Computed properties of Mo2SnS6 (P3m1)

The starting structure is that of MoS2 (R3m), with 1/3 of the Mo replaced by Sn in one ordered arrangement.

Method
We optimised the atoms and lattice with plane-wave r2SCAN+D3(BJ) in VASP, keeping the symmetry. We then ran the hybrid HSE06+D3(BJ) (VASP) and TASK (VASP) on the result. For comparison we relaxed it with rev-vdW-DF2 (VASP).

Computing times, on virtual CPUs of a shared Intel Xeon server
Method | k-points | One run
r2SCAN+D3(BJ) (VASP) | 10×10×2 | not given
r2SCAN+D3(BJ) (GPAW) | 10×10×2 | 9.9 min on 8 CPUs
rev-vdW-DF2 (VASP) | 10×10×2 | not given
TASK (VASP) | 10×10×2 | not given
r2SCAN (GPAW) | 10×10×2 | 4.3 min on 6 CPUs
HSE06+D3(BJ) (VASP) | 6×6×1 | not given
One run is the wall time to compute the 9-atom cell from scratch, at fixed geometry with those k-points, plus any analysis of its bands, orbitals and charges, which differs between methods.

The formation energy's elemental references include the S8 molecule. TASK is a meta-GGA for band gaps, whose exchange depends strongly on the kinetic energy density, with LDA correlation.

Structure
Trigonal, P3m1 (No. 156), with a = 3.309 Å, c = 18.309 Å
S 1a (0, 0, 0.5776), 1a (0, 0, 0.7563), 1c (2/3, 1/3, 0.9206), 1c (2/3, 1/3, 0.0857), 1b (1/3, 2/3, 0.2480), 1b (1/3, 2/3, 0.4131)
Mo 1a (0, 0, 0.0032), 1c (2/3, 1/3, 0.3306)
Sn 1b (1/3, 2/3, 0.6670)

Sn has 6 S at 2.52 Å; Mo has 6 S at 2.44 Å.

Properties
Property | r2SCAN+D3(BJ) | HSE06+D3(BJ) | rev-vdW-DF2 | TASK
Band gap (eV) | 0.13 | 0.62 | 0.00 | 0.26
Formation energy (eV/atom) | −0.692 | n/a | −0.669 | n/a
Volume per atom (Å³) | 19.30 | n/a | 19.24 | n/a